Dy2Pt2Ni3Sn3 (Ibam)

The starting structure is that of La2Rh3Sn5 (Ibam), with La replaced by Dy, Rh replaced by Ni, and the Sn on one of its sites replaced by Pt.

VASP relaxed the atoms and the lattice in PBE, with PBE PAW potentials (Ni_pv, Sn_d, Dy_3, Pt), a 520 eV cutoff, Gaussian smearing of 0.1 eV and 5×5×5 k-points along the computed cell's own vectors. The spins are collinear and spin–orbit coupling is left out, so no moment has an orbital part. An atom's moment is the part within a sphere round it, so the atoms' moments needn't add up to the cell's.

Computing times, on virtual CPUs of a shared Intel Xeon server
Method | k-points | Work | Runs | Total CPU time
PBE (VASP) | 5×5×5 | 1 cell of 20 atoms, relaxed | 5 | 11 h
A total includes any relaxation, mostly from another method's geometry, and further runs for band edges, spin states, other properties or references, whose cells and meshes can differ.

The 4f electrons of Dy are frozen in the core, as in Dy³⁺, so no computed moment includes theirs. By Hund's rules the free ion has 10 μB, from spin and orbit together, and a crystal's field can lower that. The PBE formation energy is against the pure elements, each relaxed by the same method, and has no fitted corrections. In a test on known compounds, such values lay typically 0.05 eV per atom from measured enthalpies, and over 0.18 in one case of ten. It doesn't show whether the crystal is stable against other compounds.

The crystal is orthorhombic, Ibam (No. 72), with a = 11.411 Å, b = 11.435 Å, c = 5.963 Å. These and the sites are of the conventional cell, and the computed one has 20 atoms.

Element | Site | Position | Spin moment in PBE, without the 4f electrons of Dy (μB)
Ni | 8j | 0.1360, 0.1238, 0 | 0.00
Ni | 4b | 0, 1/2, 1/4 | 0.00
Sn | 4a | 0, 0, 1/4 | 0.00
Sn | 8f | 0.2736, 0, 1/4 | 0.00
Dy | 8j | 0.3741, 0.2503, 0 | 0.00
Pt | 8j | 0.1126, 0.3378, 0 | 0.00

Net spin moment of the 20-atom cell, without the 4f electrons of Dy: PBE gives 0.00 μB
Formation energy: PBE gives −0.505 eV/atom
Volume: PBE gives 19.45 Å³ per atom

In PBE the state given has no atom with a moment of 0.1 μB or more, and no gap or one of under 0.1 eV. Its spins started with sizes of 1.5 μB on Ni. The crystal was first relaxed from a start with parallel spins, and two other patterns of signs were then tried at that geometry. Both ended with much the same moments as the first. An order that wasn't tried may lie lower. The relaxation kept the symmetry of the atoms and their starting spins. Any distortions of under 0.02 Å were then averaged out.